Relaxed structures: NbInSn

In NbInSn, every Sn atom was replaced by Ga or Pb. Each began in the structure of NbInSn, and the atoms and the lattice relaxed within its symmetry.

NbInSn (Cmcm), relaxed in BEEF-vdW (VASP):
{"group": "Cmcm", "cell": {"a": 4.031, "b": 15.323, "c": 4.152}, "sites": [["In", "4c", 0, 0.2511, 0.25], ["Nb", "4c", 0, 0.0961, 0.75], ["Sn", "4c", 0, 0.4298, 0.75]]}

NbInGa (Cmcm), relaxed in PBEsol (our DFT code):
{"group": "Cmcm", "cell": {"a": 3.99, "b": 14.068, "c": 3.844}, "sites": [["Ga", "4c", 0, 0.4348, 0.25], ["In", "4c", 0, 0.2507, 0.75], ["Nb", "4c", 0, 0.0827, 0.25]]}

NbInGa (Cmcm), relaxed in BEEF-vdW (VASP):
{"group": "Cmcm", "cell": {"a": 4.073, "b": 14.269, "c": 3.905}, "sites": [["Ga", "4c", 0, 0.4344, 0.25], ["In", "4c", 0, 0.2509, 0.75], ["Nb", "4c", 0, 0.0818, 0.25]]}

NbInGa (Cmcm), relaxed in r2SCAN+SOC (our DFT code):
{"group": "Cmcm", "cell": {"a": 4.018, "b": 14.183, "c": 3.867}, "sites": [["Ga", "4c", 0, 0.4354, 0.25], ["In", "4c", 0, 0.2503, 0.75], ["Nb", "4c", 0, 0.0828, 0.25]]}

NbInGa (Cmcm), relaxed in HSE06 (our DFT code):
{"group": "Cmcm", "cell": {"a": 4.016, "b": 14.118, "c": 3.872}, "sites": [["Ga", "4c", 0, 0.4344, 0.25], ["In", "4c", 0, 0.2494, 0.75], ["Nb", "4c", 0, 0.0823, 0.25]]}

NbInPb (Cmcm), relaxed in PBEsol (our DFT code):
{"group": "Cmcm", "cell": {"a": 4.017, "b": 15.568, "c": 4.119}, "sites": [["In", "4c", 0, 0.2512, 0.25], ["Nb", "4c", 0, 0.1021, 0.75], ["Pb", "4c", 0, 0.4261, 0.75]]}

NbInPb (Cmcm), relaxed in BEEF-vdW (VASP):
{"group": "Cmcm", "cell": {"a": 4.101, "b": 15.853, "c": 4.212}, "sites": [["In", "4c", 0, 0.2513, 0.25], ["Nb", "4c", 0, 0.1021, 0.75], ["Pb", "4c", 0, 0.4256, 0.75]]}

NbInPb (Cmcm), relaxed in r2SCAN+SOC (our DFT code):
{"group": "Cmcm", "cell": {"a": 4.038, "b": 15.878, "c": 4.123}, "sites": [["In", "4c", 0, 0.2512, 0.25], ["Nb", "4c", 0, 0.1042, 0.75], ["Pb", "4c", 0, 0.426, 0.75]]}

NbInPb (Cmcm), relaxed in HSE06 (our DFT code):
{"group": "Cmcm", "cell": {"a": 4.039, "b": 15.675, "c": 4.12}, "sites": [["In", "4c", 0, 0.2517, 0.25], ["Nb", "4c", 0, 0.1024, 0.75], ["Pb", "4c", 0, 0.4258, 0.75]]}

NbInPb (Cmcm), held on the lattice of NbInSn, relaxed in r2SCAN (our DFT code):
{"group": "Cmcm", "cell": {"a": 3.989, "b": 15.269, "c": 4.096}, "sites": [["In", "4c", 0, 0.2511, 0.25], ["Nb", "4c", 0, 0.1008, 0.75], ["Pb", "4c", 0, 0.4258, 0.75]]}

NbInPb (Cmcm), held on the lattice of NbInSn, relaxed in PBEsol (our DFT code):
{"group": "Cmcm", "cell": {"a": 3.958, "b": 15.092, "c": 4.077}, "sites": [["In", "4c", 0, 0.251, 0.25], ["Nb", "4c", 0, 0.0997, 0.75], ["Pb", "4c", 0, 0.4257, 0.75]]}

NbInPb (Cmcm), held on the lattice of NbInSn, relaxed in BEEF-vdW (VASP):
{"group": "Cmcm", "cell": {"a": 4.031, "b": 15.322, "c": 4.152}, "sites": [["In", "4c", 0, 0.2512, 0.25], ["Nb", "4c", 0, 0.0995, 0.75], ["Pb", "4c", 0, 0.4253, 0.75]]}

NbInPb (Cmcm), held on the lattice of NbInSn, relaxed in r2SCAN+SOC (our DFT code):
{"group": "Cmcm", "cell": {"a": 3.987, "b": 15.27, "c": 4.095}, "sites": [["In", "4c", 0, 0.2511, 0.25], ["Nb", "4c", 0, 0.1008, 0.75], ["Pb", "4c", 0, 0.4258, 0.75]]}

NbInPb (Cmcm), held on the lattice of NbInSn, relaxed in HSE06 (our DFT code):
{"group": "Cmcm", "cell": {"a": 3.979, "b": 15.214, "c": 4.076}, "sites": [["In", "4c", 0, 0.2515, 0.25], ["Nb", "4c", 0, 0.1003, 0.75], ["Pb", "4c", 0, 0.4257, 0.75]]}
